Relaxed structures: HfTi2NbN4

In HfTi2NbN4, one N atom in 16 (next to 1 Hf, 4 Nb and 1 Ti) was replaced by B, C or As. All runs used one cell of 32 atoms, in which the atoms and the lattice relaxed.

HfTi2NbN4 (P4mm), relaxed in r2SCAN:
{"group": "P4mm", "cell": {"a": 3.094, "c": 8.714}, "sites": [["Hf", "1a", 0, 0, 0.5032], ["N", "1a", 0, 0, 0.2453], ["N", "1a", 0, 0, 0.7551], ["N", "1b", 0.5, 0.5, 0.5056], ["N", "1b", 0.5, 0.5, 0.9935], ["Nb", "1b", 0.5, 0.5, 0.2358], ["Ti", "1a", 0, 0, 0.9986], ["Ti", "1b", 0.5, 0.5, 0.7628]]}

HfTi2NbN4 (P4mm), relaxed in HSE03:
{"group": "P4mm", "cell": {"a": 3.081, "c": 8.675}, "sites": [["Hf", "1a", 0, 0, 0.5021], ["N", "1a", 0, 0, 0.2446], ["N", "1a", 0, 0, 0.7558], ["N", "1b", 0.5, 0.5, 0.506], ["N", "1b", 0.5, 0.5, 0.9929], ["Nb", "1b", 0.5, 0.5, 0.2353], ["Ti", "1a", 0, 0, 0.9998], ["Ti", "1b", 0.5, 0.5, 0.7636]]}

HfTi2NbN4 (P4mm), relaxed in HSE06:
{"group": "P4mm", "cell": {"a": 3.08, "c": 8.673}, "sites": [["Hf", "1a", 0, 0, 0.502], ["N", "1a", 0, 0, 0.2448], ["N", "1a", 0, 0, 0.7557], ["N", "1b", 0.5, 0.5, 0.5059], ["N", "1b", 0.5, 0.5, 0.9927], ["Nb", "1b", 0.5, 0.5, 0.2348], ["Ti", "1a", 0, 0, 0.0001], ["Ti", "1b", 0.5, 0.5, 0.764]]}

B substituting for N (next to 1 Hf, 4 Nb and 1 Ti) in HfTi2NbN4 (P4mm), 1 in 16, relaxed in r2SCAN:
{"group": "I4mm", "cell": {"a": 6.211, "c": 17.497}, "sites": [["B", "2a", 0, 0, 0.3778], ["Hf", "2a", 0, 0, 0.2471], ["Hf", "2a", 0, 0, 0.7491], ["Hf", "4b", 0, 0.5, 0.2475], ["N", "2a", 0, 0, 0.1215], ["N", "2a", 0, 0, 0.6233], ["N", "2a", 0, 0, 0.8758], ["N", "4b", 0, 0.5, 0.1226], ["N", "4b", 0, 0.5, 0.3775], ["N", "8c", 0.2483, 0.2483, 0.7466], ["N", "8c", 0.2493, 0.2493, 0.0031], ["Nb", "8c", 0.242, 0.242, 0.3823], ["Ti", "2a", 0, 0, 0.0023], ["Ti", "2a", 0, 0, 0.5019], ["Ti", "4b", 0, 0.5, 0.0021], ["Ti", "8c", 0.2478, 0.2478, 0.1185]]}

B substituting for N (next to 1 Hf, 4 Nb and 1 Ti) in HfTi2NbN4 (P4mm), 1 in 16, relaxed in PBEsol:
{"group": "I4mm", "cell": {"a": 6.171, "c": 17.359}, "sites": [["B", "2a", 0, 0, 0.3782], ["Hf", "2a", 0, 0, 0.2467], ["Hf", "2a", 0, 0, 0.7492], ["Hf", "4b", 0, 0.5, 0.2478], ["N", "2a", 0, 0, 0.1208], ["N", "2a", 0, 0, 0.6231], ["N", "2a", 0, 0, 0.8767], ["N", "4b", 0, 0.5, 0.1221], ["N", "4b", 0, 0.5, 0.3782], ["N", "8c", 0.249, 0.249, 0.7468], ["N", "8c", 0.2495, 0.2495, 0.0029], ["Nb", "8c", 0.2452, 0.2452, 0.3811], ["Ti", "2a", 0, 0, 0.0015], ["Ti", "2a", 0, 0, 0.5029], ["Ti", "4b", 0, 0.5, 0.0021], ["Ti", "8c", 0.2492, 0.2492, 0.1194]]}

B substituting for N (next to 1 Hf, 4 Nb and 1 Ti) in HfTi2NbN4 (P4mm), 1 in 16, relaxed in HSE03:
{"group": "I4mm", "cell": {"a": 6.187, "c": 17.425}, "sites": [["B", "2a", 0, 0, 0.3781], ["Hf", "2a", 0, 0, 0.2472], ["Hf", "2a", 0, 0, 0.7494], ["Hf", "4b", 0, 0.5, 0.2479], ["N", "2a", 0, 0, 0.1211], ["N", "2a", 0, 0, 0.623], ["N", "2a", 0, 0, 0.876], ["N", "4b", 0, 0.5, 0.1223], ["N", "4b", 0, 0.5, 0.3778], ["N", "8c", 0.2484, 0.2484, 0.7466], ["N", "8c", 0.2497, 0.2497, 0.0033], ["Nb", "8c", 0.2426, 0.2426, 0.3827], ["Ti", "2a", 0, 0, 0.0019], ["Ti", "2a", 0, 0, 0.5018], ["Ti", "4b", 0, 0.5, 0.0016], ["Ti", "8c", 0.2471, 0.2471, 0.118]]}

B substituting for N (next to 1 Hf, 4 Nb and 1 Ti) in HfTi2NbN4 (P4mm), 1 in 16, relaxed in HSE06:
{"group": "I4mm", "cell": {"a": 6.184, "c": 17.424}, "sites": [["B", "2a", 0, 0, 0.3781], ["Hf", "2a", 0, 0, 0.2474], ["Hf", "2a", 0, 0, 0.7491], ["Hf", "4b", 0, 0.5, 0.2479], ["N", "2a", 0, 0, 0.1213], ["N", "2a", 0, 0, 0.6229], ["N", "2a", 0, 0, 0.8757], ["N", "4b", 0, 0.5, 0.1224], ["N", "4b", 0, 0.5, 0.3776], ["N", "8c", 0.2482, 0.2482, 0.7466], ["N", "8c", 0.2497, 0.2497, 0.0034], ["Nb", "8c", 0.2421, 0.2421, 0.383], ["Ti", "2a", 0, 0, 0.0023], ["Ti", "2a", 0, 0, 0.5015], ["Ti", "4b", 0, 0.5, 0.0014], ["Ti", "8c", 0.2456, 0.2456, 0.1177]]}

C substituting for N (next to 1 Hf, 4 Nb and 1 Ti) in HfTi2NbN4 (P4mm), 1 in 16, relaxed in r2SCAN:
{"group": "I4mm", "cell": {"a": 6.197, "c": 17.465}, "sites": [["C", "2a", 0, 0, 0.3776], ["Hf", "2a", 0, 0, 0.2477], ["Hf", "2a", 0, 0, 0.749], ["Hf", "4b", 0, 0.5, 0.2477], ["N", "2a", 0, 0, 0.1219], ["N", "2a", 0, 0, 0.623], ["N", "2a", 0, 0, 0.8766], ["N", "4b", 0, 0.5, 0.1225], ["N", "4b", 0, 0.5, 0.3773], ["N", "8c", 0.2491, 0.2491, 0.747], ["N", "8c", 0.2497, 0.2497, 0.5031], ["Nb", "8c", 0.242, 0.242, 0.3822], ["Ti", "2a", 0, 0, 0.0017], ["Ti", "2a", 0, 0, 0.5008], ["Ti", "4b", 0, 0.5, 0.0015], ["Ti", "8c", 0.2484, 0.2484, 0.1185]]}

C substituting for N (next to 1 Hf, 4 Nb and 1 Ti) in HfTi2NbN4 (P4mm), 1 in 16, relaxed in PBEsol:
{"group": "I4mm", "cell": {"a": 6.159, "c": 17.321}, "sites": [["C", "2a", 0, 0, 0.3782], ["Hf", "2a", 0, 0, 0.2479], ["Hf", "2a", 0, 0, 0.7491], ["Hf", "4b", 0, 0.5, 0.248], ["N", "2a", 0, 0, 0.1214], ["N", "2a", 0, 0, 0.6227], ["N", "2a", 0, 0, 0.8773], ["N", "4b", 0, 0.5, 0.1221], ["N", "4b", 0, 0.5, 0.378], ["N", "8c", 0.2495, 0.2495, 0.7471], ["N", "8c", 0.2497, 0.2497, 0.5029], ["Nb", "8c", 0.2439, 0.2439, 0.381], ["Ti", "2a", 0, 0, 0.0012], ["Ti", "2a", 0, 0, 0.5014], ["Ti", "4b", 0, 0.5, 0.0017], ["Ti", "8c", 0.249, 0.249, 0.1194]]}

C substituting for N (next to 1 Hf, 4 Nb and 1 Ti) in HfTi2NbN4 (P4mm), 1 in 16, relaxed in HSE03:
{"group": "I4mm", "cell": {"a": 6.173, "c": 17.388}, "sites": [["C", "2a", 0, 0, 0.378], ["Hf", "2a", 0, 0, 0.248], ["Hf", "2a", 0, 0, 0.7495], ["Hf", "4b", 0, 0.5, 0.2482], ["N", "2a", 0, 0, 0.1215], ["N", "2a", 0, 0, 0.6227], ["N", "2a", 0, 0, 0.877], ["N", "4b", 0, 0.5, 0.1222], ["N", "4b", 0, 0.5, 0.3776], ["N", "8c", 0.2492, 0.2492, 0.7469], ["N", "8c", 0.2492, 0.2492, 0.5034], ["Nb", "8c", 0.2424, 0.2424, 0.3826], ["Ti", "2a", 0, 0, 0.0011], ["Ti", "2a", 0, 0, 0.5003], ["Ti", "4b", 0, 0.5, 0.0009], ["Ti", "8c", 0.2484, 0.2484, 0.1181]]}

C substituting for N (next to 1 Hf, 4 Nb and 1 Ti) in HfTi2NbN4 (P4mm), 1 in 16, relaxed in HSE06:
{"group": "I4mm", "cell": {"a": 6.17, "c": 17.388}, "sites": [["C", "2a", 0, 0, 0.3778], ["Hf", "2a", 0, 0, 0.2481], ["Hf", "2a", 0, 0, 0.7494], ["Hf", "4b", 0, 0.5, 0.2483], ["N", "2a", 0, 0, 0.1217], ["N", "2a", 0, 0, 0.6227], ["N", "2a", 0, 0, 0.8768], ["N", "4b", 0, 0.5, 0.1222], ["N", "4b", 0, 0.5, 0.3774], ["N", "8c", 0.2491, 0.2491, 0.7469], ["N", "8c", 0.2491, 0.2491, 0.5035], ["Nb", "8c", 0.2421, 0.2421, 0.3829], ["Ti", "2a", 0, 0, 0.0014], ["Ti", "2a", 0, 0, 0.5], ["Ti", "4b", 0, 0.5, 0.0007], ["Ti", "8c", 0.2477, 0.2477, 0.1179]]}

As substituting for N (next to 1 Hf, 4 Nb and 1 Ti) in HfTi2NbN4 (P4mm), 1 in 16, relaxed in r2SCAN:
{"group": "I4mm", "cell": {"a": 6.174, "c": 18.796}, "sites": [["As", "2a", 0, 0, 0.3675], ["Hf", "2a", 0, 0, 0.2289], ["Hf", "2a", 0, 0, 0.736], ["Hf", "4b", 0, 0.5, 0.2552], ["N", "2a", 0, 0, 0.1192], ["N", "2a", 0, 0, 0.6198], ["N", "2a", 0, 0, 0.8504], ["N", "4b", 0, 0.5, 0.1224], ["N", "4b", 0, 0.5, 0.375], ["N", "8c", 0.2499, 0.2499, 0.5082], ["N", "8c", 0.2499, 0.2499, 0.7346], ["Nb", "8c", 0.2222, 0.2222, 0.9003], ["Ti", "2a", 0, 0, 0.0135], ["Ti", "2a", 0, 0, 0.5125], ["Ti", "4b", 0, 0.5, 0.0046], ["Ti", "8c", 0.2459, 0.2459, 0.6164]]}

As substituting for N (next to 1 Hf, 4 Nb and 1 Ti) in HfTi2NbN4 (P4mm), 1 in 16, relaxed in PBEsol:
{"group": "I4mm", "cell": {"a": 6.171, "c": 18.448}, "sites": [["As", "2a", 0, 0, 0.369], ["Hf", "2a", 0, 0, 0.2295], ["Hf", "2a", 0, 0, 0.737], ["Hf", "4b", 0, 0.5, 0.2459], ["N", "2a", 0, 0, 0.1185], ["N", "2a", 0, 0, 0.6199], ["N", "2a", 0, 0, 0.852], ["N", "4b", 0, 0.5, 0.1247], ["N", "4b", 0, 0.5, 0.3796], ["N", "8c", 0.2496, 0.2496, 0.5072], ["N", "8c", 0.2496, 0.2496, 0.2376], ["Nb", "8c", 0.2228, 0.2228, 0.898], ["Ti", "2a", 0, 0, 0.0122], ["Ti", "2a", 0, 0, 0.5123], ["Ti", "4b", 0, 0.5, 0.0056], ["Ti", "8c", 0.2436, 0.2436, 0.6168]]}

As substituting for N (next to 1 Hf, 4 Nb and 1 Ti) in HfTi2NbN4 (P4mm), 1 in 16, relaxed in HSE03:
{"group": "I4mm", "cell": {"a": 6.13, "c": 18.885}, "sites": [["As", "2a", 0, 0, 0.3651], ["Hf", "2a", 0, 0, 0.2273], ["Hf", "2a", 0, 0, 0.7352], ["Hf", "4b", 0, 0.5, 0.2596], ["N", "2a", 0, 0, 0.1184], ["N", "2a", 0, 0, 0.6191], ["N", "2a", 0, 0, 0.8509], ["N", "4b", 0, 0.5, 0.1206], ["N", "4b", 0, 0.5, 0.3775], ["N", "8c", 0.2497, 0.2497, 0.733], ["N", "8c", 0.2498, 0.2498, 0.0085], ["Nb", "8c", 0.2225, 0.2225, 0.9015], ["Ti", "2a", 0, 0, 0.0147], ["Ti", "2a", 0, 0, 0.513], ["Ti", "4b", 0, 0.5, 0.0024], ["Ti", "8c", 0.2469, 0.2469, 0.6161]]}

As substituting for N (next to 1 Hf, 4 Nb and 1 Ti) in HfTi2NbN4 (P4mm), 1 in 16, relaxed in HSE06:
{"group": "I4mm", "cell": {"a": 6.124, "c": 18.884}, "sites": [["As", "2a", 0, 0, 0.3649], ["Hf", "2a", 0, 0, 0.2272], ["Hf", "2a", 0, 0, 0.7352], ["Hf", "4b", 0, 0.5, 0.2597], ["N", "2a", 0, 0, 0.1184], ["N", "2a", 0, 0, 0.6192], ["N", "2a", 0, 0, 0.8508], ["N", "4b", 0, 0.5, 0.1204], ["N", "4b", 0, 0.5, 0.3773], ["N", "8c", 0.2497, 0.2497, 0.733], ["N", "8c", 0.2498, 0.2498, 0.0086], ["Nb", "8c", 0.2225, 0.2225, 0.9016], ["Ti", "2a", 0, 0, 0.0147], ["Ti", "2a", 0, 0, 0.5131], ["Ti", "4b", 0, 0.5, 0.0022], ["Ti", "8c", 0.2467, 0.2467, 0.616]]}
